Computed properties of Ti3AuAl2 (P4/mmm)

The starting structure is a calculated one from the Alexandria database (agm005771571).

r2SCAN: meta-GGA DFT (our DFT code), gave the structure
HSE06: hybrid DFT (our DFT code), at the r2SCAN geometry
PBEsol: plane-wave DFT (our DFT code), relaxed for itself
MACE-MPA-0: machine-learned potential, relaxed for itself

Computing times, on virtual CPUs of a shared AMD EPYC server
Method | k-points | One run
r2SCAN (our DFT code) | 12×12×3 | 24 s on 1 CPU
r2SCAN (VASP) | 12×12×3 | not given
PBEsol (our DFT code) | 12×12×3 | 18 s on 1 CPU
r2SCAN+SOC (our DFT code) | 12×12×3 | 65 s on 1 CPU
HSE06 (our DFT code) | 11×11×3 | 34 s on 4 CPUs
MACE-MPA-0 | n/a | under 1 s on 1 CPU
One run is the wall time to compute the 6-atom cell from scratch, at fixed geometry with those k-points, plus any analysis of its bands, orbitals and charges, which differs between methods.

HSE06 tends to make a metal's bands too wide and its moments too large, so a GGA is often nearer to measurement. The density of states is a broadened average over interpolated bands, and can be 20% or more from the value at the Fermi level itself.

Property | r2SCAN | HSE06 | PBEsol | MACE-MPA-0
Formation energy (eV/atom) | −0.445 | n/a | −0.427 | −0.405
Volume per atom (Å³) | 16.21 | n/a | 15.90 | 16.48
Bulk modulus (GPa) | n/a | n/a | 132 | 133
Density of states at E_F (states/eV per atom) | 0.87 | 0.68 | 0.93 | n/a
Shear modulus (GPa) | n/a | n/a | 65 | 63
Debye temperature from elasticity (K) | n/a | n/a | 405 | 402
Highest phonon at Γ (cm⁻¹) | n/a | n/a | 321 | 304

It has no band gap in r2SCAN, and the states at the Fermi level are mainly Ti d. It has none in HSE06 either. The force field EAM disagrees on the shear modulus, giving 21 GPa.

At 0 K, PBEsol finds no imaginary vibration at the zone centre.

Tetragonal, P4/mmm (No. 123), with a = 2.842 Å, c = 12.041 Å
Al 2h (1/2, 1/2, 0.1668)
Ti 1a (0, 0, 0), 2g (0, 0, 0.3295)
Au 1d (1/2, 1/2, 1/2)